Relaxed structures: Co2AlGe2

Biaxial strain was applied to Co2AlGe2 in the (0001) plane. Positive strain is tensile. Indices refer to the conventional cell of the ordered crystal (P-3m1). The atoms and the rest of the lattice relaxed, so that the only stress is the imposed one.

Co2AlGe2 (P-3m1), relaxed in LDA (VASP):
{"group": "P-3m1", "cell": {"a": 3.994, "c": 4.693}, "sites": [["Al", "1a", 0, 0, 0], ["Co", "2d", "1/3", "2/3", 0.1555], ["Ge", "2d", "1/3", "2/3", 0.656]]}

Co2AlGe2 (P-3m1), relaxed in vdW-DF2 (VASP):
{"group": "P-3m1", "cell": {"a": 4.198, "c": 4.895}, "sites": [["Al", "1a", 0, 0, 0], ["Co", "2d", "1/3", "2/3", 0.1533], ["Ge", "2d", "1/3", "2/3", 0.6579]]}

Co2AlGe2 (P-3m1), relaxed in HSEsol+SOC (our DFT code):
{"group": "P-3m1", "cell": {"a": 3.967, "c": 4.653}, "sites": [["Al", "1a", 0, 0, 0], ["Co", "2d", "1/3", "2/3", 0.1565], ["Ge", "2d", "1/3", "2/3", 0.6558]]}

Co2AlGe2 (P-3m1), -2% biaxial strain in the (0001) plane, relaxed in r2SCAN (our DFT code):
{"group": "P-3m1", "cell": {"a": 3.942, "c": 4.779}, "sites": [["Al", "1a", 0, 0, 0], ["Co", "2d", "1/3", "2/3", 0.1599], ["Ge", "2d", "1/3", "2/3", 0.657]]}

Co2AlGe2 (P-3m1), -2% biaxial strain in the (0001) plane, relaxed in PBEsol (our DFT code):
{"group": "P-3m1", "cell": {"a": 3.941, "c": 4.775}, "sites": [["Al", "1a", 0, 0, 0], ["Co", "2d", "1/3", "2/3", 0.1584], ["Ge", "2d", "1/3", "2/3", 0.6561]]}

Co2AlGe2 (P-3m1), -2% biaxial strain in the (0001) plane, relaxed in LDA (VASP):
{"group": "P-3m1", "cell": {"a": 3.915, "c": 4.755}, "sites": [["Al", "1a", 0, 0, 0], ["Co", "2d", "1/3", "2/3", 0.1588], ["Ge", "2d", "1/3", "2/3", 0.6568]]}

Co2AlGe2 (P-3m1), -2% biaxial strain in the (0001) plane, relaxed in vdW-DF2 (VASP):
{"group": "P-3m1", "cell": {"a": 4.114, "c": 4.982}, "sites": [["Al", "1a", 0, 0, 0], ["Co", "2d", "1/3", "2/3", 0.1573], ["Ge", "2d", "1/3", "2/3", 0.6599]]}

Co2AlGe2 (P-3m1), -2% biaxial strain in the (0001) plane, relaxed in HSE06 (our DFT code):
{"group": "P-3m1", "cell": {"a": 3.926, "c": 4.746}, "sites": [["Al", "1a", 0, 0, 0], ["Co", "2d", "1/3", "2/3", 0.1586], ["Ge", "2d", "1/3", "2/3", 0.6556]]}

Co2AlGe2 (P-3m1), -2% biaxial strain in the (0001) plane, relaxed in HSEsol+SOC (our DFT code):
{"group": "P-3m1", "cell": {"a": 3.888, "c": 4.718}, "sites": [["Al", "1a", 0, 0, 0], ["Co", "2d", "1/3", "2/3", 0.1588], ["Ge", "2d", "1/3", "2/3", 0.6556]]}

Co2AlGe2 (P-3m1), -1% biaxial strain in the (0001) plane, relaxed in r2SCAN (our DFT code):
{"group": "P-3m1", "cell": {"a": 3.982, "c": 4.749}, "sites": [["Al", "1a", 0, 0, 0], ["Co", "2d", "1/3", "2/3", 0.1583], ["Ge", "2d", "1/3", "2/3", 0.6568]]}

Co2AlGe2 (P-3m1), -1% biaxial strain in the (0001) plane, relaxed in PBEsol (our DFT code):
{"group": "P-3m1", "cell": {"a": 3.981, "c": 4.744}, "sites": [["Al", "1a", 0, 0, 0], ["Co", "2d", "1/3", "2/3", 0.1568], ["Ge", "2d", "1/3", "2/3", 0.6558]]}

Co2AlGe2 (P-3m1), -1% biaxial strain in the (0001) plane, relaxed in LDA (VASP):
{"group": "P-3m1", "cell": {"a": 3.955, "c": 4.724}, "sites": [["Al", "1a", 0, 0, 0], ["Co", "2d", "1/3", "2/3", 0.1571], ["Ge", "2d", "1/3", "2/3", 0.6564]]}

Co2AlGe2 (P-3m1), -1% biaxial strain in the (0001) plane, relaxed in vdW-DF2 (VASP):
{"group": "P-3m1", "cell": {"a": 4.156, "c": 4.935}, "sites": [["Al", "1a", 0, 0, 0], ["Co", "2d", "1/3", "2/3", 0.1555], ["Ge", "2d", "1/3", "2/3", 0.659]]}

Co2AlGe2 (P-3m1), -1% biaxial strain in the (0001) plane, relaxed in HSE06 (our DFT code):
{"group": "P-3m1", "cell": {"a": 3.966, "c": 4.711}, "sites": [["Al", "1a", 0, 0, 0], ["Co", "2d", "1/3", "2/3", 0.1574], ["Ge", "2d", "1/3", "2/3", 0.6558]]}

Co2AlGe2 (P-3m1), -1% biaxial strain in the (0001) plane, relaxed in HSEsol+SOC (our DFT code):
{"group": "P-3m1", "cell": {"a": 3.928, "c": 4.683}, "sites": [["Al", "1a", 0, 0, 0], ["Co", "2d", "1/3", "2/3", 0.1577], ["Ge", "2d", "1/3", "2/3", 0.6557]]}

Co2AlGe2 (P-3m1), +1% biaxial strain in the (0001) plane, relaxed in r2SCAN (our DFT code):
{"group": "P-3m1", "cell": {"a": 4.063, "c": 4.696}, "sites": [["Al", "1a", 0, 0, 0], ["Co", "2d", "1/3", "2/3", 0.1548], ["Ge", "2d", "1/3", "2/3", 0.6556]]}

Co2AlGe2 (P-3m1), +1% biaxial strain in the (0001) plane, relaxed in PBEsol (our DFT code):
{"group": "P-3m1", "cell": {"a": 4.062, "c": 4.687}, "sites": [["Al", "1a", 0, 0, 0], ["Co", "2d", "1/3", "2/3", 0.1536], ["Ge", "2d", "1/3", "2/3", 0.6548]]}

Co2AlGe2 (P-3m1), +1% biaxial strain in the (0001) plane, relaxed in LDA (VASP):
{"group": "P-3m1", "cell": {"a": 4.034, "c": 4.665}, "sites": [["Al", "1a", 0, 0, 0], ["Co", "2d", "1/3", "2/3", 0.154], ["Ge", "2d", "1/3", "2/3", 0.6555]]}

Co2AlGe2 (P-3m1), +1% biaxial strain in the (0001) plane, relaxed in vdW-DF2 (VASP):
{"group": "P-3m1", "cell": {"a": 4.24, "c": 4.861}, "sites": [["Al", "1a", 0, 0, 0], ["Co", "2d", "1/3", "2/3", 0.1513], ["Ge", "2d", "1/3", "2/3", 0.6567]]}

Co2AlGe2 (P-3m1), +1% biaxial strain in the (0001) plane, relaxed in HSE06 (our DFT code):
{"group": "P-3m1", "cell": {"a": 4.046, "c": 4.657}, "sites": [["Al", "1a", 0, 0, 0], ["Co", "2d", "1/3", "2/3", 0.1536], ["Ge", "2d", "1/3", "2/3", 0.6548]]}

Co2AlGe2 (P-3m1), +1% biaxial strain in the (0001) plane, relaxed in HSEsol+SOC (our DFT code):
{"group": "P-3m1", "cell": {"a": 4.007, "c": 4.628}, "sites": [["Al", "1a", 0, 0, 0], ["Co", "2d", "1/3", "2/3", 0.1547], ["Ge", "2d", "1/3", "2/3", 0.6553]]}

Co2AlGe2 (P-3m1), +2% biaxial strain in the (0001) plane, relaxed in r2SCAN (our DFT code):
{"group": "P-3m1", "cell": {"a": 4.103, "c": 4.672}, "sites": [["Al", "1a", 0, 0, 0], ["Co", "2d", "1/3", "2/3", 0.1531], ["Ge", "2d", "1/3", "2/3", 0.655]]}

Co2AlGe2 (P-3m1), +2% biaxial strain in the (0001) plane, relaxed in PBEsol (our DFT code):
{"group": "P-3m1", "cell": {"a": 4.102, "c": 4.664}, "sites": [["Al", "1a", 0, 0, 0], ["Co", "2d", "1/3", "2/3", 0.1518], ["Ge", "2d", "1/3", "2/3", 0.654]]}

Co2AlGe2 (P-3m1), +2% biaxial strain in the (0001) plane, relaxed in LDA (VASP):
{"group": "P-3m1", "cell": {"a": 4.074, "c": 4.64}, "sites": [["Al", "1a", 0, 0, 0], ["Co", "2d", "1/3", "2/3", 0.1523], ["Ge", "2d", "1/3", "2/3", 0.6547]]}

Co2AlGe2 (P-3m1), +2% biaxial strain in the (0001) plane, relaxed in vdW-DF2 (VASP):
{"group": "P-3m1", "cell": {"a": 4.282, "c": 4.833}, "sites": [["Al", "1a", 0, 0, 0], ["Co", "2d", "1/3", "2/3", 0.149], ["Ge", "2d", "1/3", "2/3", 0.6553]]}

Co2AlGe2 (P-3m1), +2% biaxial strain in the (0001) plane, relaxed in HSE06 (our DFT code):
{"group": "P-3m1", "cell": {"a": 4.086, "c": 4.636}, "sites": [["Al", "1a", 0, 0, 0], ["Co", "2d", "1/3", "2/3", 0.1519], ["Ge", "2d", "1/3", "2/3", 0.6542]]}

Co2AlGe2 (P-3m1), +2% biaxial strain in the (0001) plane, relaxed in HSEsol+SOC (our DFT code):
{"group": "P-3m1", "cell": {"a": 4.047, "c": 4.606}, "sites": [["Al", "1a", 0, 0, 0], ["Co", "2d", "1/3", "2/3", 0.1526], ["Ge", "2d", "1/3", "2/3", 0.6545]]}

Co2AlGe2 (P-3m1), +2% biaxial strain in the (0001) plane, other dimensions held, relaxed in r2SCAN (our DFT code):
{"group": "P-3m1", "cell": {"a": 4.103, "c": 4.722}, "sites": [["Al", "1a", 0, 0, 0], ["Co", "2d", "1/3", "2/3", 0.154], ["Ge", "2d", "1/3", "2/3", 0.6559]]}

Co2AlGe2 (P-3m1), +2% biaxial strain in the (0001) plane, other dimensions held, relaxed in PBEsol (our DFT code):
{"group": "P-3m1", "cell": {"a": 4.102, "c": 4.714}, "sites": [["Al", "1a", 0, 0, 0], ["Co", "2d", "1/3", "2/3", 0.1527], ["Ge", "2d", "1/3", "2/3", 0.6549]]}

Co2AlGe2 (P-3m1), +2% biaxial strain in the (0001) plane, other dimensions held, relaxed in LDA (VASP):
{"group": "P-3m1", "cell": {"a": 4.074, "c": 4.693}, "sites": [["Al", "1a", 0, 0, 0], ["Co", "2d", "1/3", "2/3", 0.1532], ["Ge", "2d", "1/3", "2/3", 0.6557]]}

Co2AlGe2 (P-3m1), +2% biaxial strain in the (0001) plane, other dimensions held, relaxed in vdW-DF2 (VASP):
{"group": "P-3m1", "cell": {"a": 4.282, "c": 4.895}, "sites": [["Al", "1a", 0, 0, 0], ["Co", "2d", "1/3", "2/3", 0.1499], ["Ge", "2d", "1/3", "2/3", 0.6568]]}

Co2AlGe2 (P-3m1), +2% biaxial strain in the (0001) plane, other dimensions held, relaxed in HSE06 (our DFT code):
{"group": "P-3m1", "cell": {"a": 4.086, "c": 4.681}, "sites": [["Al", "1a", 0, 0, 0], ["Co", "2d", "1/3", "2/3", 0.1526], ["Ge", "2d", "1/3", "2/3", 0.6549]]}

Co2AlGe2 (P-3m1), +2% biaxial strain in the (0001) plane, other dimensions held, relaxed in HSEsol+SOC (our DFT code):
{"group": "P-3m1", "cell": {"a": 4.047, "c": 4.653}, "sites": [["Al", "1a", 0, 0, 0], ["Co", "2d", "1/3", "2/3", 0.1534], ["Ge", "2d", "1/3", "2/3", 0.6553]]}
